Relaxed structures: K2TaCl6

A uniaxial stress strained K2TaCl6 along [110]. Positive strain is tensile. The atoms and the rest of the lattice relaxed, so that the only stress is the imposed one.

K2TaCl6 (Fm-3m), +1% uniaxial strain along [110], relaxed in r2SCAN (VASP):
{"group": "Immm", "cell": {"a": 6.977, "b": 7.049, "c": 9.818}, "sites": [["Cl", "4i", 0, 0, 0.2444], ["Cl", "8n", 0.2432, 0.2416, 0], ["K", "4j", 0, 0.5, 0.2493], ["Ta", "2a", 0, 0, 0]]}

K2TaCl6 (Fm-3m), +1% uniaxial strain along [110], relaxed in PBEsol (GPAW):
{"group": "Immm", "cell": {"a": 6.886, "b": 6.96, "c": 9.699}, "sites": [["Cl", "4i", 0, 0, 0.2464], ["Cl", "8n", 0.2453, 0.2435, 0], ["K", "4j", 0, 0.5, 0.2493], ["Ta", "2a", 0, 0, 0]]}

K2TaCl6 (Fm-3m), +2% uniaxial strain along [110], relaxed in r2SCAN (VASP):
{"group": "Immm", "cell": {"a": 6.975, "b": 7.119, "c": 9.766}, "sites": [["Cl", "4i", 0, 0, 0.2455], ["Cl", "8n", 0.2431, 0.2397, 0], ["K", "4j", 0, 0.5, 0.2488], ["Ta", "2a", 0, 0, 0]]}

K2TaCl6 (Fm-3m), +2% uniaxial strain along [110], relaxed in PBEsol (GPAW):
{"group": "Immm", "cell": {"a": 6.882, "b": 7.029, "c": 9.652}, "sites": [["Cl", "4i", 0, 0, 0.2474], ["Cl", "8n", 0.2453, 0.2416, 0], ["K", "4j", 0, 0.5, 0.2488], ["Ta", "2a", 0, 0, 0]]}

K2TaCl6 (Fm-3m), +3% uniaxial strain along [110], relaxed in r2SCAN (VASP):
{"group": "Immm", "cell": {"a": 6.974, "b": 7.189, "c": 9.711}, "sites": [["Cl", "4i", 0, 0, 0.2467], ["Cl", "8n", 0.2431, 0.2379, 0], ["K", "4j", 0, 0.5, 0.2483], ["Ta", "2a", 0, 0, 0]]}

K2TaCl6 (Fm-3m), +3% uniaxial strain along [110], relaxed in PBEsol (GPAW):
{"group": "Immm", "cell": {"a": 6.878, "b": 7.098, "c": 9.605}, "sites": [["Cl", "4i", 0, 0, 0.2485], ["Cl", "8n", 0.2452, 0.2397, 0], ["K", "4j", 0, 0.5, 0.2483], ["Ta", "2a", 0, 0, 0]]}

K2TaCl6 (Fm-3m), +3% uniaxial strain along [110], other dimensions held, relaxed in r2SCAN (VASP):
{"group": "Immm", "cell": {"a": 6.979, "b": 7.189, "c": 9.87}, "sites": [["Cl", "4i", 0, 0, 0.2434], ["Cl", "8n", 0.2429, 0.2378, 0], ["K", "4j", 0, 0.5, 0.2485], ["Ta", "2a", 0, 0, 0]]}

K2TaCl6 (Fm-3m), +3% uniaxial strain along [110], other dimensions held, relaxed in PBEsol (GPAW):
{"group": "Immm", "cell": {"a": 6.891, "b": 7.098, "c": 9.745}, "sites": [["Cl", "4i", 0, 0, 0.2454], ["Cl", "8n", 0.2449, 0.2397, 0], ["K", "4j", 0, 0.5, 0.2485], ["Ta", "2a", 0, 0, 0]]}
